Relaxed structures: Mg2ZnAs2

Superlattices of Mg2ZnAs2 and Mg2HgAs2 were built with (0001) interfaces. Each has n planes of Zn and then n of Hg, and n was varied. Each stands free: its atoms and lattice relaxed, so the two kinds of layer share one in-plane lattice. The two pure crystals are given unstrained, in the same structure.

Mg2ZnAs2 (P3m1), relaxed in HSE06 (VASP):
{"group": "P3m1", "cell": {"a": 4.153, "c": 6.716}, "sites": [["As", "1a", 0, 0, 0.1397], ["As", "1b", "1/3", "2/3", 0.6079], ["Mg", "1b", "1/3", "2/3", 0.0021], ["Mg", "1c", "2/3", "1/3", 0.363], ["Zn", "1a", 0, 0, 0.7351]]}

Mg2ZnAs2 (P3m1), relaxed in r2SCAN+D3(BJ) (VASP):
{"group": "P3m1", "cell": {"a": 4.111, "c": 6.668}, "sites": [["As", "1a", 0, 0, 0.1399], ["As", "1b", "1/3", "2/3", 0.6066], ["Mg", "1b", "1/3", "2/3", 0.0002], ["Mg", "1c", "2/3", "1/3", 0.3636], ["Zn", "1a", 0, 0, 0.7375]]}

Mg2ZnAs2 (P3m1), relaxed in WC (SIESTA):
{"group": "P3m1", "cell": {"a": 4.155, "c": 6.683}, "sites": [["As", "1a", 0, 0, 0.1412], ["As", "1b", "1/3", "2/3", 0.604], ["Mg", "1b", "1/3", "2/3", 0.999], ["Mg", "1c", "2/3", "1/3", 0.365], ["Zn", "1a", 0, 0, 0.7387]]}

Mg4ZnHgAs4 (P3m1), 1 + 1 superlattice, relaxed in PBEsol (VASP):
{"group": "P3m1", "cell": {"a": 4.199, "c": 13.514}, "sites": [["As", "1a", 0, 0, 0.0662], ["As", "1a", 0, 0, 0.5808], ["As", "1b", "1/3", "2/3", 0.2887], ["As", "1b", "1/3", "2/3", 0.8037], ["Hg", "1a", 0, 0, 0.3742], ["Mg", "1b", "1/3", "2/3", 0.5011], ["Mg", "1b", "1/3", "2/3", 0.9993], ["Mg", "1c", "2/3", "1/3", 0.1771], ["Mg", "1c", "2/3", "1/3", 0.6871], ["Zn", "1a", 0, 0, 0.8695]]}

Mg4ZnHgAs4 (P3m1), 1 + 1 superlattice, relaxed in r2SCAN (VASP):
{"group": "P3m1", "cell": {"a": 4.202, "c": 13.627}, "sites": [["As", "1a", 0, 0, 0.0646], ["As", "1a", 0, 0, 0.5795], ["As", "1b", "1/3", "2/3", 0.2899], ["As", "1b", "1/3", "2/3", 0.8054], ["Hg", "1a", 0, 0, 0.3744], ["Mg", "1b", "1/3", "2/3", 0.5017], ["Mg", "1b", "1/3", "2/3", 0.9993], ["Mg", "1c", "2/3", "1/3", 0.1765], ["Mg", "1c", "2/3", "1/3", 0.6871], ["Zn", "1a", 0, 0, 0.8694]]}

Mg4ZnHgAs4 (P3m1), 1 + 1 superlattice, relaxed in r2SCAN+D3(BJ) (VASP):
{"group": "P3m1", "cell": {"a": 4.174, "c": 13.511}, "sites": [["As", "1a", 0, 0, 0.065], ["As", "1a", 0, 0, 0.5801], ["As", "1b", "1/3", "2/3", 0.289], ["As", "1b", "1/3", "2/3", 0.8047], ["Hg", "1a", 0, 0, 0.3747], ["Mg", "1b", "1/3", "2/3", 0.5016], ["Mg", "1b", "1/3", "2/3", 0.9993], ["Mg", "1c", "2/3", "1/3", 0.1765], ["Mg", "1c", "2/3", "1/3", 0.6874], ["Zn", "1a", 0, 0, 0.8694]]}

Mg4ZnHgAs4 (P3m1), 1 + 1 superlattice, relaxed in WC (SIESTA):
{"group": "P3m1", "cell": {"a": 4.21, "c": 13.498}, "sites": [["As", "1a", 0, 0, 0.0667], ["As", "1a", 0, 0, 0.581], ["As", "1b", "1/3", "2/3", 0.289], ["As", "1b", "1/3", "2/3", 0.8037], ["Hg", "1a", 0, 0, 0.3744], ["Mg", "1b", "1/3", "2/3", 0.4997], ["Mg", "1b", "1/3", "2/3", 0.9992], ["Mg", "1c", "2/3", "1/3", 0.1775], ["Mg", "1c", "2/3", "1/3", 0.6869], ["Zn", "1a", 0, 0, 0.8697]]}

Mg4ZnHgAs4 (P3m1), 2 + 2 superlattice, relaxed in HSE06 (VASP):
{"group": "P3m1", "cell": {"a": 4.214, "c": 27.16}, "sites": [["As", "1a", 0, 0, 0.0301], ["As", "1a", 0, 0, 0.2868], ["As", "1a", 0, 0, 0.5419], ["As", "1a", 0, 0, 0.7852], ["As", "1b", "1/3", "2/3", 0.1428], ["As", "1b", "1/3", "2/3", 0.3979], ["As", "1b", "1/3", "2/3", 0.6551], ["As", "1b", "1/3", "2/3", 0.9], ["Hg", "1a", 0, 0, 0.1839], ["Hg", "1a", 0, 0, 0.439], ["Mg", "1b", "1/3", "2/3", 0.2488], ["Mg", "1b", "1/3", "2/3", 0.5038], ["Mg", "1b", "1/3", "2/3", 0.7527], ["Mg", "1b", "1/3", "2/3", 0.9977], ["Mg", "1c", "2/3", "1/3", 0.0859], ["Mg", "1c", "2/3", "1/3", 0.3407], ["Mg", "1c", "2/3", "1/3", 0.5959], ["Mg", "1c", "2/3", "1/3", 0.8411], ["Zn", "1a", 0, 0, 0.6868], ["Zn", "1a", 0, 0, 0.9317]]}

Mg4ZnHgAs4 (P3m1), 2 + 2 superlattice, relaxed in PBEsol (VASP):
{"group": "P3m1", "cell": {"a": 4.2, "c": 27.003}, "sites": [["As", "1a", 0, 0, 0.0305], ["As", "1a", 0, 0, 0.2877], ["As", "1a", 0, 0, 0.543], ["As", "1a", 0, 0, 0.7858], ["As", "1b", "1/3", "2/3", 0.1416], ["As", "1b", "1/3", "2/3", 0.3968], ["As", "1b", "1/3", "2/3", 0.6544], ["As", "1b", "1/3", "2/3", 0.8992], ["Hg", "1a", 0, 0, 0.1845], ["Hg", "1a", 0, 0, 0.4396], ["Mg", "1b", "1/3", "2/3", 0.248], ["Mg", "1b", "1/3", "2/3", 0.5031], ["Mg", "1b", "1/3", "2/3", 0.7522], ["Mg", "1b", "1/3", "2/3", 0.9971], ["Mg", "1c", "2/3", "1/3", 0.0861], ["Mg", "1c", "2/3", "1/3", 0.3409], ["Mg", "1c", "2/3", "1/3", 0.5961], ["Mg", "1c", "2/3", "1/3", 0.8413], ["Zn", "1a", 0, 0, 0.6875], ["Zn", "1a", 0, 0, 0.9324]]}

Mg4ZnHgAs4 (P3m1), 2 + 2 superlattice, relaxed in r2SCAN (VASP):
{"group": "P3m1", "cell": {"a": 4.203, "c": 27.237}, "sites": [["As", "1a", 0, 0, 0.0296], ["As", "1a", 0, 0, 0.287], ["As", "1a", 0, 0, 0.5425], ["As", "1a", 0, 0, 0.7851], ["As", "1b", "1/3", "2/3", 0.1421], ["As", "1b", "1/3", "2/3", 0.3976], ["As", "1b", "1/3", "2/3", 0.6554], ["As", "1b", "1/3", "2/3", 0.9], ["Hg", "1a", 0, 0, 0.1844], ["Hg", "1a", 0, 0, 0.4399], ["Mg", "1b", "1/3", "2/3", 0.2481], ["Mg", "1b", "1/3", "2/3", 0.5036], ["Mg", "1b", "1/3", "2/3", 0.7524], ["Mg", "1b", "1/3", "2/3", 0.997], ["Mg", "1c", "2/3", "1/3", 0.0856], ["Mg", "1c", "2/3", "1/3", 0.3407], ["Mg", "1c", "2/3", "1/3", 0.5963], ["Mg", "1c", "2/3", "1/3", 0.8411], ["Zn", "1a", 0, 0, 0.6875], ["Zn", "1a", 0, 0, 0.932]]}

Mg2HgAs2 (P3m1), relaxed in PBEsol (VASP):
{"group": "P3m1", "cell": {"a": 4.259, "c": 6.835}, "sites": [["As", "1a", 0, 0, 0.1539], ["As", "1b", "1/3", "2/3", 0.5825], ["Hg", "1a", 0, 0, 0.7476], ["Mg", "1b", "1/3", "2/3", 0], ["Mg", "1c", "2/3", "1/3", 0.3638]]}

Mg2HgAs2 (P3m1), relaxed in r2SCAN (VASP):
{"group": "P3m1", "cell": {"a": 4.264, "c": 6.901}, "sites": [["As", "1a", 0, 0, 0.1506], ["As", "1b", "1/3", "2/3", 0.5852], ["Hg", "1a", 0, 0, 0.7479], ["Mg", "1b", "1/3", "2/3", 0.0007], ["Mg", "1c", "2/3", "1/3", 0.3635]]}
